Relaxed structures: BaMnSb2

A uniaxial stress strained BaMnSb2 along [110]. Positive strain is tensile. The atoms and the rest of the lattice relaxed, so that the only stress is the imposed one.

BaMnSb2 (I4/mmm), spin-polarized, unstable to distortion according to a learned potential, relaxed in PBE (VASP):
{"group": "I4/mmm", "cell": {"a": 4.467, "c": 24.63}, "sites": [["Ba", "4e", 0, 0, 0.1141], ["Mn", "4d", 0, 0.5, 0.25], ["Sb", "4c", 0, 0.5, 0], ["Sb", "4e", 0, 0, 0.3142]]}

BaMnSb2 (I4/mmm), -1.5% uniaxial strain along [110], spin-polarized, relaxed in PBE (VASP):
{"group": "Fmmm", "cell": {"a": 6.223, "b": 6.331, "c": 24.769}, "sites": [["Ba", "8i", 0, 0, 0.1137], ["Mn", "8f", 0.25, 0.25, 0.25], ["Sb", "8e", 0.25, 0.25, 0], ["Sb", "8i", 0, 0, 0.3143]]}

BaMnSb2 (I4/mmm), -0.75% uniaxial strain along [110], spin-polarized, relaxed in PBE (VASP):
{"group": "Fmmm", "cell": {"a": 6.27, "b": 6.323, "c": 24.7}, "sites": [["Ba", "8i", 0, 0, 0.1139], ["Mn", "8f", 0.25, 0.25, 0.25], ["Sb", "8e", 0.25, 0.25, 0], ["Sb", "8i", 0, 0, 0.3143]]}

BaMnSb2 (I4/mmm), +0.75% uniaxial strain along [110], spin-polarized, relaxed in PBE (VASP):
{"group": "Fmmm", "cell": {"a": 6.312, "b": 6.365, "c": 24.559}, "sites": [["Ba", "8i", 0, 0, 0.1143], ["Mn", "8f", 0.25, 0.25, 0.25], ["Sb", "8e", 0.25, 0.25, 0], ["Sb", "8i", 0, 0, 0.3141]]}

BaMnSb2 (I4/mmm), +1.5% uniaxial strain along [110], spin-polarized, relaxed in PBE (VASP):
{"group": "Fmmm", "cell": {"a": 6.306, "b": 6.412, "c": 24.495}, "sites": [["Ba", "8i", 0, 0, 0.1145], ["Mn", "8f", 0.25, 0.25, 0.25], ["Sb", "8e", 0.25, 0.25, 0], ["Sb", "8i", 0, 0, 0.314]]}

BaMnSb2 (I4/mmm), +1.5% uniaxial strain along [110], other dimensions held, spin-polarized, relaxed in PBE (VASP):
{"group": "Fmmm", "cell": {"a": 6.317, "b": 6.412, "c": 24.629}, "sites": [["Ba", "8i", 0, 0, 0.1143], ["Mn", "8f", 0.25, 0.25, 0.25], ["Sb", "8e", 0.25, 0.25, 0], ["Sb", "8i", 0, 0, 0.3138]]}
